Mo2SnB (R3m)

Mo2SnB was built from Mo2GaC (R3m) by replacing Ga by Sn, then replacing C by B.

r2SCAN: meta-GGA DFT (VASP), gave the structure
PBEsol: plane-wave DFT (Quantum ESPRESSO), relaxed for itself
RPA@r2SCAN: random-phase approximation (VASP), at the r2SCAN geometry
PET-OMat-S: machine-learned potential, relaxed for itself

Computing times, on virtual CPUs of a shared Intel Xeon server
Method | k-points | One run
r2SCAN (VASP) | 14×14×14 | not given
r2SCAN (GPAW) | 14×14×14 | 14 min on 8 CPUs
PBEsol (Quantum ESPRESSO) | 14×14×14 | not given
RPA@r2SCAN (VASP) | n/a | not given
PET-OMat-S | n/a | under 1 s on 1 CPU
PBEsol+DMFT (w2dynamics) | 14×14×14 | not given
One run is the wall time to compute the 4-atom cell from scratch, at fixed geometry with those k-points, plus any analysis of its bands, orbitals and charges, which differs between methods. The RPA's time for a cell covers about twenty starts of its program, on the primitive cell and several k-meshes, which count as one run. DMFT's k-points and times are for primitive cells, which can have fewer atoms, and one run covers its bands and all the iterations of its loop.

The RPA's numerical error is about 5 meV per atom in a crystal with a clear gap and 15 in one without, or at times three times that, so it doesn't resolve smaller differences. The Fermi velocity is from interpolated bands, which at times puts it 10 to 20% too low. The density of states is a broadened average over interpolated bands, and can be 20% or more from the value at the Fermi level itself.

Formation energy (eV/atom): r2SCAN gives −0.086, PBEsol gives −0.146, RPA@r2SCAN gives −0.130, PET-OMat-S gives −0.108
Volume per atom (Å³): r2SCAN gives 14.95, PBEsol gives 14.68, PET-OMat-S gives 15.16
Bulk modulus (GPa): PET-OMat-S gives 161
Density of states at E_F (states/eV per atom): r2SCAN gives 0.57, PBEsol gives 0.65
Mean Fermi velocity (10⁵ m/s): r2SCAN gives 4.2, PBEsol gives 3.9

It has no band gap in r2SCAN, and the states at the Fermi level are mainly Mo d. Dynamical mean-field theory (PBEsol+DMFT in w2dynamics; U = 3.2 eV and J = 0.53 eV on Mo d) describes the paramagnet at 600 K. Such results depend on U and J. The paramagnet is a Fermi liquid. It has a mass enhancement of 1.1 and no large unscreened d moment.

At 0 K, PET-OMat-S finds no imaginary vibration in a supercell of 64 atoms.

data_Mo2SnB
_symmetry_space_group_name_H-M 'R3m'
_symmetry_Int_Tables_number 160
_cell_length_a 3.197
_cell_length_b 3.197
_cell_length_c 20.261
_cell_angle_alpha 90
_cell_angle_beta 90
_cell_angle_gamma 120
loop_
_atom_site_label
_atom_site_fract_x
_atom_site_fract_y
_atom_site_fract_z
B1 0 0 0.6069
Sn1 0 0 0.4392
Mo1 0 0 0.9984
Mo2 0 0 0.2158